Relaxed structures: AgCu5Sn2

The amount of Cd in AgCu5Sn2 was varied, by putting it in place of one Sn atom (site 1 of 2) in cells of 32 and 16 atoms. In each cell the atoms and the lattice relaxed.

Cd substituting for Sn (site 1 of 2) in AgCu5Sn2 (Pmm2), 12.5% Cd, relaxed in r2SCAN (our DFT code):
{"group": "Imm2", "cell": {"a": 8.648, "b": 11.465, "c": 9.574}, "sites": [["Ag", "4c", 0.2471, 0.5, 0.3982], ["Ag", "4c", 0.2475, 0, 0.4004], ["Cd", "2b", 0, 0.5, 0.0935], ["Cu", "4d", 0, 0.1357, 0.829], ["Cu", "4d", 0, 0.1386, 0.3211], ["Cu", "4d", 0, 0.251, 0.5943], ["Cu", "4d", 0, 0.2535, 0.0885], ["Cu", "4d", 0, 0.3647, 0.8302], ["Cu", "4d", 0, 0.3649, 0.324], ["Cu", "8e", 0.2491, 0.1361, 0.6696], ["Cu", "8e", 0.2498, 0.365, 0.6681], ["Sn", "2a", 0, 0, 0.0954], ["Sn", "2a", 0, 0, 0.6004], ["Sn", "2b", 0, 0.5, 0.6017], ["Sn", "8e", 0.2489, 0.2486, 0.4218]]}

Cd substituting for Sn (site 1 of 2) in AgCu5Sn2 (Pmm2), 12.5% Cd, relaxed in PBEsol (VASP):
{"group": "Imm2", "cell": {"a": 8.634, "b": 11.327, "c": 9.519}, "sites": [["Ag", "4c", 0.248, 0.5, 0.3996], ["Ag", "4c", 0.249, 0, 0.4009], ["Cd", "2b", 0, 0.5, 0.0919], ["Cu", "4d", 0, 0.1335, 0.828], ["Cu", "4d", 0, 0.1359, 0.324], ["Cu", "4d", 0, 0.2506, 0.5942], ["Cu", "4d", 0, 0.2527, 0.0907], ["Cu", "4d", 0, 0.366, 0.8301], ["Cu", "4d", 0, 0.3665, 0.3258], ["Cu", "8e", 0.2496, 0.134, 0.669], ["Cu", "8e", 0.2498, 0.3658, 0.6683], ["Sn", "2a", 0, 0, 0.0933], ["Sn", "2a", 0, 0, 0.5952], ["Sn", "2b", 0, 0.5, 0.5979], ["Sn", "8e", 0.2496, 0.249, 0.4215]]}

Cd substituting for Sn (site 1 of 2) in AgCu5Sn2 (Pmm2), 25% Cd, relaxed in r2SCAN (our DFT code):
{"group": "Fmm2", "cell": {"a": 8.65, "b": 11.505, "c": 9.484}, "sites": [["Ag", "8d", 0.2495, 0, 0.6487], ["Cd", "4a", 0, 0, 0.8433], ["Cu", "8c", 0, 0.1327, 0.0771], ["Cu", "8c", 0, 0.1393, 0.5782], ["Cu", "8c", 0, 0.2469, 0.8423], ["Cu", "16e", 0.2493, 0.1356, 0.418], ["Sn", "4a", 0, 0, 0.3504], ["Sn", "8b", 0.25, 0.25, 0.1708]]}

Cd substituting for Sn (site 1 of 2) in AgCu5Sn2 (Pmm2), 25% Cd, relaxed in PBEsol (VASP):
{"group": "Fmm2", "cell": {"a": 8.632, "b": 11.382, "c": 9.427}, "sites": [["Ag", "8d", 0.2496, 0, 0.6498], ["Cd", "4a", 0, 0, 0.8414], ["Cu", "8c", 0, 0.1317, 0.0776], ["Cu", "8c", 0, 0.1369, 0.5793], ["Cu", "8c", 0, 0.2481, 0.8432], ["Cu", "16e", 0.2498, 0.134, 0.4176], ["Sn", "4a", 0, 0, 0.3474], ["Sn", "8b", 0.25, 0.25, 0.1703]]}
